Relaxed structures: Hf2NP

The amount of C in Hf2NP was varied, by putting it in place of one N atom in cells of 28 and 16 atoms. In each cell the atoms and the lattice relaxed.

C substituting for N in Hf2NP (R-3m), 14.3% C, relaxed in PBE (VASP):
{"group": "R-3", "cell": {"a": 9.016, "c": 17.621}, "sites": [["C", "3a", 0, 0, 0], ["Hf", "6c", 0, 0, 0.2653], ["Hf", "18f", 0.0476, 0.2379, 0.4009], ["Hf", "18f", 0.048, 0.2373, 0.9318], ["N", "18f", 0.0473, 0.2383, 0.6668], ["P", "3b", 0, 0, 0.5], ["P", "18f", 0.0491, 0.239, 0.1667]]}

C substituting for N in Hf2NP (R-3m), 25% C, relaxed in PBE (VASP):
{"group": "R-3m", "cell": {"a": 6.817, "c": 17.674}, "sites": [["C", "3a", 0, 0, 0], ["Hf", "6c", 0, 0, 0.2656], ["Hf", "18h", 0.0016, 0.5008, 0.7349], ["N", "9e", 0, 0.5, 0], ["P", "3b", 0, 0, 0.5], ["P", "9d", 0, 0.5, 0.5]]}
